Relaxed structures: AgCu2GaS4

In AgCu2GaS4, one Ga atom in 4 was replaced by Zn or Cd. All runs used one cell of 32 atoms, in which the atoms and the lattice relaxed.

AgCu2GaS4 (Pmn21), relaxed in HSE06:
{"group": "Pmn2_1", "cell": {"a": 7.753, "b": 6.291, "c": 6.383}, "sites": [["Ag", "2a", 0, 0.1647, 0.997], ["Cu", "4b", 0.246, 0.6616, 0.0095], ["Ga", "2a", 0, 0.8332, 0.5084], ["S", "2a", 0, 0.1848, 0.6074], ["S", "2a", 0, 0.8056, 0.1501], ["S", "4b", 0.2345, 0.6679, 0.6504]]}

Zn substituting for Ga in AgCu2GaS4 (Pmn21), 1 in 4, relaxed in r2SCAN:
32
Lattice="0 -6.4167 6.3285 0 6.4117 6.3234 -7.578 -0.0025 6.326" pbc="T T T"
Zn 0 1.116 3.206
S 0 -1.112 3.853
S -1.804 2.223 4.145
Ag 0 -1.03 6.302
Ag 0 5.41 6.302
Cu -1.884 -4.295 6.367
Ga -3.786 -1.129 6.395
Cu -1.893 2.162 6.37
S -3.783 1.083 7.02
S 0 -5.15 7.23
S -5.602 -2.182 7.291
S -1.984 -2.213 7.279
S 0 1.26 7.253
S -1.976 4.233 7.289
Ag -3.746 -5.368 9.501
Cu -1.923 -2.162 9.545
Ag -3.832 1.046 9.498
Ga 0 1.099 9.538
Cu -5.655 4.252 9.543
Cu -5.698 -2.16 9.556
Cu -1.88 4.254 9.554
S 0 -1.112 10.161
S -5.775 -4.237 10.435
S -3.805 -1.254 10.424
S -1.803 2.178 10.432
S -3.773 5.161 10.421
S -5.773 2.22 10.471
Cu -5.694 -4.298 12.693
Ga -3.792 -1.132 12.721
Cu -5.684 2.159 12.696
S -3.795 1.08 13.346
S -5.594 -2.215 13.605

Zn substituting for Ga in AgCu2GaS4 (Pmn21), 1 in 4, relaxed in PBEsol:
32
Lattice="0 -6.3723 6.281 0 6.369 6.2776 -7.48 -0.0017 6.2793" pbc="T T T"
Zn 0 1.099 3.184
S 0 -1.109 3.85
S -1.796 2.206 4.11
Cu -1.858 -4.261 6.315
Ga -3.738 -1.111 6.346
Ag 0 -1.022 6.264
Cu -1.868 2.15 6.319
Ag 0 5.379 6.255
S -3.735 1.096 6.992
S 0 -5.13 7.172
S -5.554 -2.173 7.239
S -1.936 -2.204 7.227
S 0 1.237 7.179
S -1.926 4.198 7.237
Ag -3.704 -5.337 9.431
Ag -3.776 1.034 9.429
Cu -5.623 -2.144 9.478
Cu -1.899 -2.148 9.468
Ga 0 1.085 9.468
Cu -5.581 4.223 9.466
Cu -1.857 4.227 9.476
S 0 -1.122 10.11
S -3.755 -1.231 10.327
S -3.725 5.14 10.325
S -5.677 -4.197 10.361
S -5.684 2.204 10.389
S -1.803 2.173 10.359
Cu -5.622 -4.263 12.594
Ga -3.742 -1.112 12.625
Cu -5.612 2.148 12.599
S -3.745 1.095 13.271
S -5.544 -2.205 13.506

Zn substituting for Ga in AgCu2GaS4 (Pmn21), 1 in 4, relaxed in HSE06:
32
Lattice="0 -6.2995 6.4011 0 6.2854 6.3866 -7.7249 -0.0071 6.3938" pbc="T T T"
Zn 0 1.054 3.242
S 0 -1.188 3.898
S -1.835 2.133 4.195
Cu -1.902 -4.22 6.448
Ag 0 -1.03 6.355
Cu -1.907 2.146 6.441
Ag 0 5.274 6.352
Ga -3.855 -1.07 6.458
S -3.846 1.138 7.096
S 0 -5.068 7.317
S -2.037 -2.125 7.345
S -5.691 -2.074 7.369
S 0 1.224 7.351
S -2.034 4.219 7.362
Ag -3.823 -5.244 9.6
Cu -1.991 -2.146 9.64
Ag -3.902 1.048 9.593
Ga 0 1.014 9.628
Cu -5.734 4.147 9.633
Cu -5.783 -2.15 9.668
Cu -1.942 4.142 9.661
S 0 -1.199 10.267
S -5.916 -4.221 10.547
S -1.809 2.071 10.54
S -3.843 5.071 10.547
S -3.882 -1.221 10.554
S -5.889 2.126 10.589
Cu -5.823 -4.227 12.842
Cu -5.818 2.139 12.835
Ga -3.87 -1.077 12.852
S -3.879 1.131 13.49
S -5.688 -2.132 13.739

Cd substituting for Ga in AgCu2GaS4 (Pmn21), 1 in 4, relaxed in r2SCAN:
32
Lattice="0 -6.4776 6.3618 0 6.4651 6.3491 -7.6021 -0.0062 6.3554" pbc="T T T"
Cd 0 1.108 3.185
S 0 -1.287 3.937
S -1.93 2.342 4.228
Ag 0 5.393 6.313
Cu -1.934 -4.327 6.357
Ga -3.8 -1.143 6.434
Ag 0 -1.04 6.377
Cu -1.907 2.197 6.441
S 0 -5.206 7.058
S -3.795 1.075 7.061
S -5.616 -2.193 7.347
S -2.004 -2.248 7.312
S 0 1.272 7.291
S -1.986 4.278 7.34
Ag -3.737 -5.432 9.544
Ag -3.865 1.039 9.537
Cu -5.691 -2.22 9.617
Cu -1.946 -2.142 9.579
Ga 0 1.098 9.578
Cu -5.656 4.329 9.573
Cu -1.911 4.251 9.611
S 0 -1.114 10.194
S -5.778 -4.304 10.457
S -3.831 -1.252 10.483
S -1.824 2.168 10.451
S -3.772 5.22 10.477
S -5.672 2.336 10.583
Cu -5.669 -4.333 12.712
Ga -3.802 -1.149 12.789
Cu -5.696 2.19 12.796
S -3.807 1.069 13.416
S -5.598 -2.254 13.668

Cd substituting for Ga in AgCu2GaS4 (Pmn21), 1 in 4, relaxed in PBEsol:
32
Lattice="0 -6.4282 6.3103 0 6.4184 6.3004 -7.5075 -0.0049 6.3053" pbc="T T T"
Cd 0 1.09 3.159
S 0 -1.278 3.929
S -1.917 2.318 4.186
Cu -1.909 -4.285 6.307
Ag 0 -1.032 6.333
Ag 0 5.357 6.268
Ga -3.755 -1.122 6.381
Cu -1.88 2.18 6.384
S 0 -5.182 6.999
S -3.749 1.091 7.028
S 0 1.246 7.212
S -5.569 -2.186 7.289
S -1.957 -2.234 7.257
S -1.938 4.238 7.284
Ag -3.701 -5.396 9.47
Cu -5.619 -2.198 9.532
Cu -1.918 -2.126 9.497
Ag -3.807 1.027 9.465
Ga 0 1.086 9.504
Cu -1.889 4.225 9.527
Cu -5.59 4.297 9.492
S 0 -1.123 10.139
S -5.685 -4.259 10.381
S -3.78 -1.23 10.38
S -1.822 2.165 10.376
S -3.728 5.193 10.375
S -5.59 2.313 10.491
Cu -5.599 -4.289 12.612
Ga -3.753 -1.127 12.686
Cu -5.627 2.175 12.69
S -3.759 1.086 13.333
S -5.55 -2.238 13.562

Cd substituting for Ga in AgCu2GaS4 (Pmn21), 1 in 4, relaxed in HSE06:
32
Lattice="0 -6.3753 6.4286 0 6.3487 6.4012 -7.7402 -0.0133 6.4149" pbc="T T T"
Cd 0 1.091 3.228
S 0 -1.321 3.97
S -1.98 2.263 4.269
Cu -1.955 -4.269 6.423
Ag 0 -1.045 6.416
Ag 0 5.281 6.358
Ga -3.873 -1.105 6.492
Cu -1.919 2.173 6.503
S -3.857 1.11 7.126
S 0 -5.12 7.157
S -2.053 -2.171 7.366
S -5.708 -2.101 7.417
S 0 1.233 7.377
S -2.033 4.261 7.403
Ag -3.826 -5.34 9.632
Ag -3.914 1.022 9.619
Cu -5.729 4.233 9.641
Cu -5.784 -2.203 9.722
Cu -2.011 -2.129 9.655
Ga 0 1.011 9.655
Cu -1.957 4.159 9.708
S 0 -1.197 10.294
S -1.823 2.074 10.542
S -5.917 -4.288 10.556
S -3.903 -1.248 10.599
S -3.837 5.114 10.585
S -5.76 2.25 10.684
Cu -5.785 -4.282 12.838
Ga -3.868 -1.118 12.907
Cu -5.821 2.16 12.918
S -3.883 1.097 13.541
S -5.687 -2.185 13.781
